Relaxed structures: FeCo3

In FeCo3, every Co atom was replaced by Ni or Pd. Each began in the structure of FeCo3, and the atoms and the lattice relaxed within its symmetry.

FeCo3 (P4/mmm), spin-polarized, relaxed in PBEsol (VASP):
{"group": "P4/mmm", "cell": {"a": 2.453, "c": 7.028}, "sites": [["Co", "1b", 0, 0, 0.5], ["Co", "2h", 0.5, 0.5, 0.2565], ["Fe", "1a", 0, 0, 0]]}

FePd3 (P4/mmm), spin-polarized, not the ground state, relaxed in r2SCAN (VASP):
{"group": "P4/mmm", "cell": {"a": 2.74, "c": 7.659}, "sites": [["Fe", "1a", 0, 0, 0], ["Pd", "1b", 0, 0, 0.5], ["Pd", "2h", 0.5, 0.5, 0.2327]]}

FePd3 (P4/mmm), held on the lattice of FeCo3, spin-polarized, relaxed in PBEsol (VASP):
{"group": "P4/mmm", "cell": {"a": 2.453, "c": 7.028}, "sites": [["Fe", "1a", 0, 0, 0], ["Pd", "1b", 0, 0, 0.5], ["Pd", "2h", 0.5, 0.5, 0.2337]]}

FePd3 (P4/mmm), held on the lattice of FeCo3, spin-polarized, relaxed in r2SCAN (VASP) (doubtful):
{"group": "P4/mmm", "cell": {"a": 2.475, "c": 7.226}, "sites": [["Fe", "1a", 0, 0, 0], ["Pd", "1b", 0, 0, 0.5], ["Pd", "2h", 0.5, 0.5, 0.2349]]}
